Relaxed structures: Mo2S3Se

The S and Se atoms of Mo2S3Se were arranged in different patterns on the sites that they share. All patterns used one cell of 12 atoms with 8 of these sites, and the atoms and the lattice relaxed.

Mo2S3Se (P-3m1), P-3m1 order with 20% unlike pairs, relaxed in PBE+D3(BJ) (VASP):
{"group": "P-3m1", "cell": {"a": 3.179, "c": 24.471}, "sites": [["Mo", "2d", "1/3", "2/3", 0.3778], ["Mo", "2d", "1/3", "2/3", 0.8771], ["S", "2d", "1/3", "2/3", 0.0594], ["S", "2d", "1/3", "2/3", 0.1865], ["S", "2d", "1/3", "2/3", 0.5592], ["Se", "2d", "1/3", "2/3", 0.6926]]}

Mo2S3Se (P-6m2), relaxed in PBE+D3(BJ) (VASP):
{"group": "P-6m2", "cell": {"a": 3.179, "c": 24.474}, "sites": [["Mo", "1c", "1/3", "2/3", 0], ["Mo", "1d", "1/3", "2/3", 0.5], ["Mo", "2g", 0, 0, 0.2458], ["S", "2g", 0, 0, 0.0635], ["S", "2h", "1/3", "2/3", 0.1823], ["S", "2h", "1/3", "2/3", 0.3094], ["Se", "2g", 0, 0, 0.43]]}

Mo2S3Se (P-3m1), P-3m1 order with 5% unlike pairs, relaxed in PBE+D3(BJ) (VASP):
{"group": "P-3m1", "cell": {"a": 3.179, "c": 24.486}, "sites": [["Mo", "2d", "1/3", "2/3", 0.1228], ["Mo", "2d", "1/3", "2/3", 0.6323], ["S", "2d", "1/3", "2/3", 0.3048], ["S", "2d", "1/3", "2/3", 0.8137], ["S", "2d", "1/3", "2/3", 0.9407], ["Se", "2d", "1/3", "2/3", 0.4381]]}
